Relaxed structures from a DFT study of InGaZnO4 (R3m) with Tl on 6.25% of the In sites (7.7×10²⁰ cm⁻³); crystal with Ga and Zn in separate layers, periodic array of neutral dopants, at the undoped r2SCAN lattice

They can include metastable forms, forms that only their symmetry keeps from distorting, and reference structures, such as a clean host or a free molecule. Many lattices were held, and may come from another functional.

A doped cell (16 Ga, 15 In, 64 O, 1 Tl and 16 Zn atoms), relaxed in r2SCAN on the undoped crystal's lattice:
112
Lattice="-6.6213 3.8228 8.5883 6.6213 3.8228 8.5883 0 7.6456 -8.5883" pbc="T T T"
O 0.003 7.648 -6.09
O 0.006 3.817 -4.112
O -1.59 6.652 -4.119
O 1.663 6.687 -4.112
O -3.311 9.632 -4.119
O 0.004 9.559 -4.114
O 3.311 9.557 -4.114
In 0.019 7.646 -3.036
O 0.007 5.73 -1.976
O -1.581 8.644 -1.952
O 1.667 8.607 -1.979
Zn -3.311 5.723 0.013
Zn 0.004 5.732 -0.011
Zn -4.975 8.607 0.013
Zn -1.646 8.607 0.013
Zn 1.658 8.601 -0.01
O 0.003 1.913 0.55
O -3.311 7.646 0.544
O 3.311 7.642 0.55
O -1.649 4.775 0.556
O 1.658 4.777 0.552
O 0.006 7.642 0.556
O -4.966 10.52 0.556
O -1.656 10.52 0.556
O 1.661 10.516 0.553
O 4.96 10.516 0.553
Ga 0.002 1.913 2.522
O -1.652 2.868 2.499
O 1.657 2.868 2.506
Ga -1.652 4.778 2.525
Ga 1.657 4.777 2.522
O -3.311 5.734 2.501
O 0.003 5.733 2.507
O 3.311 5.732 2.506
Ga -3.311 7.646 2.523
Ga 0.002 7.643 2.525
Ga 3.311 7.643 2.522
O -4.966 8.601 2.501
O -1.655 8.601 2.501
O 1.656 8.598 2.499
O 4.965 8.598 2.499
Ga -4.964 10.516 2.525
Ga -1.657 10.516 2.525
Ga 1.651 10.51 2.52
Ga 4.97 10.51 2.52
O -3.311 11.472 2.507
O -0.003 11.471 2.499
O 3.311 11.468 2.545
O -4.967 4.787 4.476
O -1.654 4.787 4.476
O 1.655 4.779 4.475
O 4.966 4.779 4.475
O -3.311 7.646 4.474
O -0.006 7.64 4.476
O 3.311 7.641 4.474
O -1.663 10.51 4.476
O 1.59 10.475 4.469
O -0.004 13.382 4.474
In 1.658 2.869 5.545
In -3.311 5.737 5.549
In 0.001 5.734 5.548
In 3.311 5.731 5.545
In -4.963 8.6 5.549
In -1.658 8.6 5.549
In -3.311 11.469 5.548
In -1.645 2.884 5.552
In 1.646 8.584 5.552
In 4.975 8.584 5.552
In -0.019 11.469 5.552
Tl 3.311 11.468 5.576
O -3.311 3.831 6.612
O 0.01 3.83 6.609
O 3.311 3.823 6.604
O -4.966 6.69 6.607
O -1.655 6.69 6.607
O 1.654 6.677 6.609
O 4.967 6.677 6.609
O 3.311 9.471 6.636
O -3.311 9.557 6.607
O -0.007 9.553 6.612
O -1.667 12.429 6.609
O 1.581 12.467 6.636
Zn -3.311 3.827 8.577
Zn 0.002 3.825 8.578
Zn 3.311 3.823 8.569
Zn -4.965 6.691 8.575
Zn -1.657 6.691 8.575
Zn 1.654 6.687 8.578
Zn 4.967 6.687 8.578
Zn -3.311 9.556 8.575
Zn -0.004 9.555 8.577
Zn -1.658 12.424 8.578
O -3.311 5.737 9.14
O -0.003 5.736 9.138
O 3.311 5.727 9.142
O -1.658 8.6 9.14
O 1.649 8.598 9.144
O -0.006 11.465 9.144
Ga -3.311 5.736 11.11
Ga -0.002 5.736 11.111
Ga 3.311 5.739 11.108
O -1.657 6.691 11.094
O 1.652 6.691 11.087
Ga -1.657 8.6 11.11
Ga 1.652 8.601 11.113
O -0.003 9.555 11.096
Ga -0.002 11.465 11.113
In -1.658 6.692 14.133
In 1.645 6.706 14.14
In -0.001 9.557 14.136
O -0.01 7.653 15.198
Zn -0.002 7.648 17.167
